Computed properties of GaBNSb (Pmc21)

GaBNSb was built from GaBNP (Pmc21; itself made from BN by substitution) by replacing P by Sb.

Method
Structure relaxed by r2SCAN in our DFT code. Relaxed separately: the hybrid HSE06 (our DFT code), PBEsol (our DFT code) and the machine-learned potential PET-OMat-S.

Computing times, on virtual CPUs of a shared AMD EPYC server
Method | k-points | One run
r2SCAN (our DFT code) | 12×7×8 | 2.3 min on 1 CPU
r2SCAN (VASP) | 12×7×8 | not given
PBEsol (our DFT code) | 12×7×8 | 1.8 min on 1 CPU
r2SCAN+SOC (our DFT code) | 12×7×8 | 3.1 min on 2 CPUs
HSE06 (our DFT code) | 11×7×8 | 1.9 min on 8 CPUs
HSE12 (our DFT code) | 11×7×8 | 2.6 min on 8 CPUs
PET-OMat-S | n/a | under 1 s on 1 CPU
One run is the wall time to compute the 8-atom cell from scratch, at fixed geometry with those k-points, plus any analysis of its bands, orbitals and charges, which differs between methods.

The cell's proportions changed by 52% as it relaxed. A machine-learned potential finds that this structure, once disturbed, distorts and gains at least 89 meV per atom. HSE06 tends to make a metal's bands too wide and its moments too large, so a GGA is often nearer to measurement. The density of states is a broadened average over interpolated bands, and can be 20% or more from the value at the Fermi level itself.

Structure
The crystal is orthorhombic (Pmc21). Its primitive cell in POSCAR format:
GaBNSb
1.0
3.2295 0 0
0 8.7291 0
0 0 4.8913
B N Sb Ga
2 2 2 2
Direct
0 0.4252 0.5361
0 0.5748 0.0361
0 0.4473 0.8423
0 0.5527 0.3423
0.5 0.1951 0.4366
0.5 0.8049 0.9366
0.5 0.3058 0.935
0.5 0.6942 0.435

Stability
At 0 K, PBEsol finds it unstable, with imaginary vibration at the zone centre (down to 103i cm⁻¹).

Properties
Method | Formation energy (eV/atom) | Volume per atom (Å³) | Density of states at E_F (states/eV per atom) | Highest phonon at Γ (cm⁻¹)
r2SCAN | −0.028 | 17.24 | 0.20 | n/a
HSE06 | 0.027 | 17.28 | 0.18 | n/a
PBEsol | −0.038 | 16.14 | 0.24 | 1161
PET-OMat-S | −0.021 | 16.99 | n/a | 1121

It has no band gap in r2SCAN. It has none in HSE06 or HSE12 either.